Crystal record: PbSi2C2Sn (Imm2)

This crystal was derived from GeSi2C2Sn (Imm2; itself made from SiC by substitution) by replacing Ge by Pb.

Structure relaxed by PBEsol in our DFT code. Relaxed separately: the machine-learned potential MACE-MPA-0.

Computing times, on virtual CPUs of a shared Intel Xeon (Granite Rapids) server
Method | k-points | One run
PBEsol (our DFT code) | 12×12×12 | 3.7 min on 1 CPU
r2SCAN (VASP) | 12×12×12 | not given
MACE-MPA-0 | n/a | under 1 s on 1 CPU
One run is the wall time to compute the 6-atom cell from scratch, at fixed geometry with those k-points, plus any analysis of its bands, orbitals and charges, which differs between methods.

The cell's proportions changed by 49% as it relaxed. A machine-learned potential finds that this structure, once disturbed, distorts and gains at least 13 meV per atom. The density of states is a broadened average over interpolated bands, and can be 20% or more from the value at the Fermi level itself. The formation energy's elemental references include diamond-cubic C.

Orthorhombic, Imm2 (No. 44), with a = 3.088 Å, b = 3.249 Å, c = 21.481 Å
C 2a (0, 0, 0.9547), 2a (0, 0, 0.3573)
Si 2b (1/2, 0, 0.3086), 2b (0, 1/2, 0.4081)
Pb 2a (0, 0, 0.6983)
Sn 2b (0, 1/2, 0.0230)

Property | PBEsol | MACE-MPA-0
Formation energy (eV/atom) | 0.231 | 0.212
Volume per atom (Å³) | 17.96 | 18.31
Density of states at E_F (states/eV per atom) | 0.19 | n/a

It has no band gap in PBEsol.

At 0 K, MACE-MPA-0 finds almost no stiffness against one strain. In PBEsol it is unstable against its elements.